Relaxed structures: GaAlB2N4

In GaAlB2N4, one Ga atom in 4 was replaced by Si or Hg. All runs used one cell of 32 atoms, in which the atoms and the lattice relaxed.

Si substituting for Ga in GaAlB2N4 (P3m1), 1 in 4, relaxed in PBEsol (VASP):
{"group": "P3m1", "cell": {"a": 5.683, "c": 9.459}, "sites": [["Al", "1a", 0, 0, 0.9971], ["Al", "3d", 0.0032, 0.5016, 0.001], ["B", "1c", "2/3", "1/3", 0.2566], ["B", "1c", "2/3", "1/3", 0.7653], ["B", "3d", 0.166, 0.332, 0.2542], ["B", "3d", 0.1725, 0.3451, 0.7596], ["Ga", "3d", 0.5006, 0.0012, 0.5067], ["N", "1a", 0, 0, 0.1979], ["N", "1a", 0, 0, 0.6874], ["N", "1c", "2/3", "1/3", 0.4152], ["N", "1c", "2/3", "1/3", 0.9236], ["N", "3d", 0.0016, 0.5008, 0.2018], ["N", "3d", 0.0037, 0.5019, 0.708], ["N", "3d", 0.1586, 0.3173, 0.4175], ["N", "3d", 0.1661, 0.3322, 0.918], ["Si", "1a", 0, 0, 0.4963]]}

Hg substituting for Ga in GaAlB2N4 (P3m1), 1 in 4, spin-polarized, relaxed in PBEsol (VASP):
{"group": "P3m1", "cell": {"a": 5.725, "c": 9.678}, "sites": [["Al", "1a", 0, 0, 0.9995], ["Al", "3d", 0.5014, 0.0027, 0.9997], ["B", "1c", "2/3", "1/3", 0.2522], ["B", "1c", "2/3", "1/3", 0.7611], ["B", "3d", 0.1657, 0.3313, 0.769], ["B", "3d", 0.1685, 0.3371, 0.2488], ["Ga", "3d", 0.5005, 0.0011, 0.502], ["Hg", "1a", 0, 0, 0.5228], ["N", "1a", 0, 0, 0.1964], ["N", "1a", 0, 0, 0.7328], ["N", "1c", "2/3", "1/3", 0.4116], ["N", "1c", "2/3", "1/3", 0.9187], ["N", "3d", 0.1685, 0.337, 0.9255], ["N", "3d", 0.1779, 0.3558, 0.4017], ["N", "3d", 0.5, 0, 0.7076], ["N", "3d", 0.5021, 0.0041, 0.1941]]}
